RuV3O8 (C2/m)

RuV3O8 was modelled from HfV3O8 (C2/m; itself made from VO2 by substitution) by replacing Hf by Ru.

Structure relaxed by PBEsol in the program VASP. Relaxed separately: the machine-learned potential MACE-MPA-0.

Computing times, on virtual CPUs of a shared server
Method | k-points | One run
PBEsol (VASP) | 7×7×7 | 3 min on 12 CPUs
MACE-MPA-0 | n/a | under 1 s on 1 CPU
One run is the wall time to compute the 12-atom cell from scratch, at fixed geometry with those k-points, plus any analysis of its bands, orbitals and charges, which differs between methods.

The density of states is a broadened average over interpolated bands, and can be 20% or more from the value at the Fermi level itself. PBEsol often misses the gap of magnetic compounds like this one. The spins were started parallel, and another order may lie lower.

The crystal is monoclinic (C2/m). Its primitive cell in POSCAR format:
RuV3O8
1.0
4.5837 -2.7592 0.017
4.5837 2.7592 0.017
0.017 0 4.6146
O V Ru
8 3 1
Direct
0.3672 0.8442 0.7066
0.1558 0.6328 0.2934
0.1472 0.1472 0.1928
0.8528 0.8528 0.8072
0.8442 0.3672 0.7066
0.6328 0.1558 0.2934
0.65 0.65 0.2042
0.35 0.35 0.7958
0.5 0 0
0 0.5 0
0.5 0.5 0.5
0 0 0.5

Property | Method and value
Formation energy (eV/atom) | PBEsol gives −2.147
Spin moment per atom (μB) | PBEsol gives 0.05
Volume per atom (Å³) | PBEsol gives 9.73, MACE-MPA-0 gives 10.54
Bulk modulus (GPa) | MACE-MPA-0 gives 206
Density of states within 0.4 eV of E_F (states/eV per atom) | PBEsol gives 0.55

It has no band gap in PBEsol, and the states at the Fermi level are mainly V d and Ru d.

At 0 K, MACE-MPA-0 finds no imaginary vibration at the zone centre.